Relaxed structures: TaNb2WS8

In TaNb2WS8, one S atom in 16 (next to 1 Nb and 2 Ta) was replaced by P, As or Sb. All runs used one cell of 24 atoms, in which the atoms and the lattice relaxed.

TaNb2WS8 (Pmm2), relaxed in r2SCAN+rVV10:
{"group": "Pmm2", "cell": {"a": 3.292, "b": 12.318, "c": 5.721}, "sites": [["Nb", "1a", 0, 0, 0.1728], ["Nb", "1b", 0, 0.5, 0.8251], ["S", "2g", 0, 0.123, 0.8277], ["S", "2g", 0, 0.375, 0.1657], ["S", "2h", 0.5, 0.126, 0.3395], ["S", "2h", 0.5, 0.3711, 0.6663], ["Ta", "1d", 0.5, 0.5, 0.3414], ["W", "1c", 0.5, 0, 0.6623]]}

P substituting for S (next to 1 Nb and 2 Ta) in TaNb2WS8 (Pmm2), 1 in 16, relaxed in r2SCAN+rVV10:
24
Lattice="-6.6076 0 0 3.3038 -0.0413 5.7213 0 12.283 -0.0906" pbc="T T T"
Nb -1.652 6.069 0.829
Nb -4.956 6.141 0.925
S -4.956 10.772 0.923
S -1.652 10.771 0.927
S -4.956 1.516 1.034
S -1.652 1.515 1.035
S -3.314 4.541 1.839
S 0.011 4.541 1.839
S -3.296 7.693 1.824
S -0.008 7.693 1.824
W -3.306 -0.004 1.969
W 0.002 -0.004 1.969
Ta -3.362 6.109 3.712
Ta 0.058 6.109 3.712
S -3.303 10.715 3.716
S -0.001 10.715 3.716
S -3.308 1.533 3.829
S 0.004 1.533 3.829
P 1.652 4.499 4.708
S -1.652 4.593 4.667
S -1.652 7.64 4.676
S 1.652 7.7 4.706
Nb -1.652 -0.023 4.772
Nb 1.652 -0.032 4.774

P substituting for S (next to 1 Nb and 2 Ta) in TaNb2WS8 (Pmm2), 1 in 16, relaxed in rVV10:
24
Lattice="-6.6801 0 0 3.34 -0.0523 5.7895 0 12.2747 -0.1152" pbc="T T T"
Nb -1.67 6.056 0.842
Nb -5.01 6.139 0.908
S -5.01 10.737 0.907
S -1.67 10.734 0.911
S -5.01 1.537 1.048
S -1.67 1.535 1.049
S -3.357 4.513 1.845
S 0.017 4.513 1.845
S -3.335 7.708 1.834
S -0.005 7.708 1.834
W -3.342 -0.009 1.991
W 0.002 -0.009 1.991
Ta -3.375 6.1 3.744
Ta 0.035 6.1 3.744
S -3.339 10.678 3.738
S -0.001 10.678 3.738
S -3.345 1.545 3.88
S 0.005 1.545 3.88
S -1.67 4.545 4.711
P 1.67 4.484 4.738
S -1.67 7.664 4.726
S 1.67 7.695 4.747
Nb -1.67 -0.031 4.834
Nb 1.67 -0.044 4.837

As substituting for S (next to 1 Nb and 2 Ta) in TaNb2WS8 (Pmm2), 1 in 16, relaxed in r2SCAN+rVV10:
24
Lattice="-6.6088 0 0 3.3044 -0.0466 5.7193 0 12.3598 -0.1026" pbc="T T T"
Nb -1.652 6.146 0.816
Nb -4.957 6.197 0.902
S -4.957 10.835 0.912
S -1.652 10.834 0.916
S -4.957 1.506 1.036
S -1.652 1.502 1.035
S -3.315 4.614 1.834
S 0.011 4.614 1.834
S -3.29 7.752 1.825
S -0.014 7.752 1.825
W -3.307 -0.017 1.969
W 0.003 -0.017 1.969
Ta -3.36 6.184 3.708
Ta 0.056 6.184 3.708
S -3.303 10.774 3.702
S -0.002 10.774 3.702
S -3.309 1.515 3.831
S 0.005 1.515 3.831
S -1.652 4.649 4.641
As 1.652 4.366 4.7
S -1.652 7.707 4.665
S 1.652 7.744 4.698
Nb 1.652 12.309 4.672
Nb -1.652 -0.04 4.772

As substituting for S (next to 1 Nb and 2 Ta) in TaNb2WS8 (Pmm2), 1 in 16, relaxed in rVV10:
24
Lattice="-6.6766 0 0 3.3383 -0.058 5.7832 0 12.3708 -0.1283" pbc="T T T"
Nb -1.669 6.159 0.817
Nb -5.007 6.202 0.884
S -5.007 10.817 0.895
S -1.669 10.815 0.9
S -1.669 1.522 1.048
S -5.007 1.528 1.051
S -3.349 4.601 1.836
S 0.011 4.601 1.836
S -3.326 7.779 1.834
S -0.012 7.779 1.834
W -3.341 12.348 1.862
W 0.003 12.348 1.862
Ta -3.38 6.192 3.741
Ta 0.041 6.192 3.741
S -3.336 10.753 3.72
S -0.003 10.753 3.72
S -3.344 1.525 3.882
S 0.006 1.525 3.882
As 1.669 4.317 4.73
S -1.669 4.614 4.677
S -1.669 7.741 4.705
S 1.669 7.761 4.735
Nb -1.669 12.32 4.704
Nb 1.669 12.304 4.706

Sb substituting for S (next to 1 Nb and 2 Ta) in TaNb2WS8 (Pmm2), 1 in 16, relaxed in r2SCAN+rVV10:
24
Lattice="-6.5568 0 0 3.2784 -0.0538 5.6762 0 12.6594 -0.1184" pbc="T T T"
Nb -1.639 6.449 0.769
Nb -4.918 6.418 0.861
S -4.918 11.07 0.886
S -1.639 11.069 0.887
S -4.918 1.469 1.027
S -1.639 1.457 1.023
S -3.304 4.833 1.807
S 0.025 4.833 1.807
S -3.25 7.98 1.816
S -0.028 7.98 1.816
W -3.286 12.59 1.828
W 0.008 12.59 1.828
Ta -3.305 6.449 3.692
Ta 0.026 6.449 3.692
S -3.275 11.008 3.653
S -0.003 11.008 3.653
S -3.283 1.461 3.806
S 0.005 1.461 3.806
S -1.639 4.814 4.606
S -1.639 7.958 4.604
S 1.639 7.988 4.625
Nb 1.639 12.548 4.625
Nb -1.639 12.56 4.624
Sb 1.639 4.143 4.714

Sb substituting for S (next to 1 Nb and 2 Ta) in TaNb2WS8 (Pmm2), 1 in 16, relaxed in rVV10:
24
Lattice="-6.6317 0 0 3.3158 -0.0379 5.7404 0 12.7079 -0.0839" pbc="T T T"
Nb -1.658 6.489 0.827
Nb -4.974 6.449 0.9
S -4.974 11.088 0.924
S -1.658 11.09 0.925
S -4.974 1.493 1.023
S -1.658 1.478 1.02
S -3.336 4.846 1.852
S 0.02 4.846 1.852
S -3.29 8.041 1.863
S -0.026 8.041 1.863
W -3.324 12.638 1.871
W 0.008 12.638 1.871
S -3.313 11.039 3.726
S -0.003 11.039 3.726
S -3.318 1.486 3.836
S 0.002 1.486 3.836
Ta -3.343 6.495 3.767
Ta 0.027 6.495 3.767
S -1.658 4.838 4.699
S -1.658 8.026 4.688
S 1.658 8.057 4.709
Nb -1.658 12.615 4.708
Nb 1.658 12.602 4.705
Sb 1.658 4.14 4.752
